Relaxed structures: ZrPd2In

In ZrPd2In, every Zr atom was replaced by Ti, Hf or Ta. Each began in the structure of ZrPd2In, and the atoms and the lattice relaxed within its symmetry.

ZrPd2In (P4/mmm), relaxed in r2SCAN+SOC (our DFT code):
{"group": "P4/mmm", "cell": {"a": 3.405, "c": 6.343}, "sites": [["In", "1a", 0, 0, 0], ["Pd", "2h", 0.5, 0.5, 0.268], ["Zr", "1b", 0, 0, 0.5]]}

ZrPd2In (P4/mmm), relaxed in HSE06 (our DFT code):
{"group": "P4/mmm", "cell": {"a": 3.396, "c": 6.388}, "sites": [["In", "1a", 0, 0, 0], ["Pd", "2h", 0.5, 0.5, 0.2715], ["Zr", "1b", 0, 0, 0.5]]}

ZrPd2In (P4/mmm), relaxed in HSE12s (our DFT code):
{"group": "P4/mmm", "cell": {"a": 3.391, "c": 6.393}, "sites": [["In", "1a", 0, 0, 0], ["Pd", "2h", 0.5, 0.5, 0.2711], ["Zr", "1b", 0, 0, 0.5]]}

ZrPd2In (P4/mmm), relaxed in vdW-DF-cx (SIESTA):
{"group": "P4/mmm", "cell": {"a": 3.383, "c": 6.35}, "sites": [["In", "1a", 0, 0, 0], ["Pd", "2h", 0.5, 0.5, 0.2686], ["Zr", "1b", 0, 0, 0.5]]}

TiPd2In (P4/mmm), relaxed in r2SCAN (our DFT code):
{"group": "P4/mmm", "cell": {"a": 3.252, "c": 6.316}, "sites": [["In", "1a", 0, 0, 0], ["Pd", "2h", 0.5, 0.5, 0.2792], ["Ti", "1b", 0, 0, 0.5]]}

TiPd2In (P4/mmm), relaxed in PBEsol (our DFT code):
{"group": "P4/mmm", "cell": {"a": 3.237, "c": 6.248}, "sites": [["In", "1a", 0, 0, 0], ["Pd", "2h", 0.5, 0.5, 0.2785], ["Ti", "1b", 0, 0, 0.5]]}

TiPd2In (P4/mmm), relaxed in r2SCAN+SOC (our DFT code):
{"group": "P4/mmm", "cell": {"a": 3.252, "c": 6.313}, "sites": [["In", "1a", 0, 0, 0], ["Pd", "2h", 0.5, 0.5, 0.2791], ["Ti", "1b", 0, 0, 0.5]]}

TiPd2In (P4/mmm), relaxed in HSE06 (our DFT code):
{"group": "P4/mmm", "cell": {"a": 3.231, "c": 6.391}, "sites": [["In", "1a", 0, 0, 0], ["Pd", "2h", 0.5, 0.5, 0.2817], ["Ti", "1b", 0, 0, 0.5]]}

TiPd2In (P4/mmm), relaxed in HSE12s (our DFT code):
{"group": "P4/mmm", "cell": {"a": 3.223, "c": 6.4}, "sites": [["In", "1a", 0, 0, 0], ["Pd", "2h", 0.5, 0.5, 0.2817], ["Ti", "1b", 0, 0, 0.5]]}

HfPd2In (P4/mmm), relaxed in HSE06 (our DFT code):
{"group": "P4/mmm", "cell": {"a": 3.365, "c": 6.437}, "sites": [["Hf", "1b", 0, 0, 0.5], ["In", "1a", 0, 0, 0], ["Pd", "2h", 0.5, 0.5, 0.2736]]}

HfPd2In (P4/mmm), relaxed in HSE12s (our DFT code):
{"group": "P4/mmm", "cell": {"a": 3.363, "c": 6.437}, "sites": [["Hf", "1b", 0, 0, 0.5], ["In", "1a", 0, 0, 0], ["Pd", "2h", 0.5, 0.5, 0.2733]]}

TaPd2In (P4/mmm), unstable to distortion according to a learned potential, relaxed in PBEsol (our DFT code):
{"group": "P4/mmm", "cell": {"a": 3.299, "c": 6.236}, "sites": [["In", "1a", 0, 0, 0], ["Pd", "2h", 0.5, 0.5, 0.274], ["Ta", "1b", 0, 0, 0.5]]}

TaPd2In (P4/mmm), unstable to distortion according to a learned potential, relaxed in r2SCAN+SOC (our DFT code):
{"group": "P4/mmm", "cell": {"a": 3.314, "c": 6.299}, "sites": [["In", "1a", 0, 0, 0], ["Pd", "2h", 0.5, 0.5, 0.2759], ["Ta", "1b", 0, 0, 0.5]]}

TaPd2In (P4/mmm), unstable to distortion according to a learned potential, relaxed in HSE06 (our DFT code):
{"group": "P4/mmm", "cell": {"a": 3.344, "c": 6.196}, "sites": [["In", "1a", 0, 0, 0], ["Pd", "2h", 0.5, 0.5, 0.278], ["Ta", "1b", 0, 0, 0.5]]}

TaPd2In (P4/mmm), unstable to distortion according to a learned potential, relaxed in HSE12s (our DFT code):
{"group": "P4/mmm", "cell": {"a": 3.32, "c": 6.256}, "sites": [["In", "1a", 0, 0, 0], ["Pd", "2h", 0.5, 0.5, 0.2765], ["Ta", "1b", 0, 0, 0.5]]}

TaPd2In (P4/mmm), unstable to distortion according to a learned potential, relaxed in vdW-DF-cx (SIESTA):
{"group": "P4/mmm", "cell": {"a": 3.276, "c": 6.394}, "sites": [["In", "1a", 0, 0, 0], ["Pd", "2h", 0.5, 0.5, 0.2733], ["Ta", "1b", 0, 0, 0.5]]}

TaPd2In (P4/mmm), held on the lattice of ZrPd2In, relaxed in r2SCAN (our DFT code):
{"group": "P4/mmm", "cell": {"a": 3.405, "c": 6.345}, "sites": [["In", "1a", 0, 0, 0], ["Pd", "2h", 0.5, 0.5, 0.2832], ["Ta", "1b", 0, 0, 0.5]]}

TaPd2In (P4/mmm), held on the lattice of ZrPd2In, relaxed in PBEsol (our DFT code):
{"group": "P4/mmm", "cell": {"a": 3.383, "c": 6.276}, "sites": [["In", "1a", 0, 0, 0], ["Pd", "2h", 0.5, 0.5, 0.2808], ["Ta", "1b", 0, 0, 0.5]]}

TaPd2In (P4/mmm), held on the lattice of ZrPd2In, relaxed in r2SCAN+SOC (our DFT code):
{"group": "P4/mmm", "cell": {"a": 3.405, "c": 6.343}, "sites": [["In", "1a", 0, 0, 0], ["Pd", "2h", 0.5, 0.5, 0.2831], ["Ta", "1b", 0, 0, 0.5]]}

TaPd2In (P4/mmm), held on the lattice of ZrPd2In, relaxed in HSE06 (our DFT code):
{"group": "P4/mmm", "cell": {"a": 3.395, "c": 6.388}, "sites": [["In", "1a", 0, 0, 0], ["Pd", "2h", 0.5, 0.5, 0.2844], ["Ta", "1b", 0, 0, 0.5]]}

TaPd2In (P4/mmm), held on the lattice of ZrPd2In, relaxed in HSE12s (our DFT code):
{"group": "P4/mmm", "cell": {"a": 3.391, "c": 6.393}, "sites": [["In", "1a", 0, 0, 0], ["Pd", "2h", 0.5, 0.5, 0.284], ["Ta", "1b", 0, 0, 0.5]]}
